Relaxed structures: MoSTe

Sheets with different numbers of (0001) layers were taken from layered MoSTe, stacked as in the bulk. Indices refer to the conventional cell of the ordered crystal (P-3m1). Each sheet stands free in vacuum, and its atoms and in-plane lattice relaxed.

A sheet of MoSTe (P-3m1), 1 layer, relaxed in PBE+D3(BJ) (GPAW):
3
Lattice="3.3213 0 0 -1.6607 2.8763 0 0 0 16.3895" pbc="T T F"
S 0 1.918 6.499
Mo 1.661 0.959 7.98
Te 0 1.918 9.887

A sheet of MoSTe (P-3m1), 2 layers, relaxed in PBE+D3(BJ) (GPAW):
6
Lattice="3.3163 0 0 -1.6582 2.872 0 0 0 23.0472" pbc="T T F"
S 0 1.915 6.491
Mo 1.658 0.957 7.974
Te 0 1.915 9.883
Te 1.658 0.957 13.164
Mo 0 1.915 15.073
S 1.658 0.957 16.556

A sheet of MoSTe (P-3m1), 3 layers, relaxed in PBE+D3(BJ) (GPAW):
9
Lattice="3.3165 0 0 -1.6583 2.8722 0 0 0 29.3157" pbc="T T F"
S 0 1.915 6.479
Mo 1.658 0.957 7.962
Te 0 1.915 9.871
Te 1.658 0.957 13.155
Mo 0 1.915 15.062
S 1.658 0.957 16.542
S 0 1.915 19.449
Mo 1.658 0.957 20.93
Te 0 1.915 22.837

A sheet of MoSTe (P-3m1), 5 layers, relaxed in PBE+D3(BJ) (GPAW):
15
Lattice="3.3155 0 0 -1.6578 2.8713 0 0 0 42.2419" pbc="T T F"
S 0 1.914 6.483
Mo 1.658 0.957 7.966
Te 0 1.914 9.876
Te 1.658 0.957 13.149
Mo 0 1.914 15.056
S 1.658 0.957 16.536
S 0 1.914 19.429
Mo 1.658 0.957 20.909
Te 0 1.914 22.816
Te 1.658 0.957 26.087
Mo 0 1.914 27.995
S 1.658 0.957 29.475
S 0 1.914 32.372
Mo 1.658 0.957 33.853
Te 0 1.914 35.761
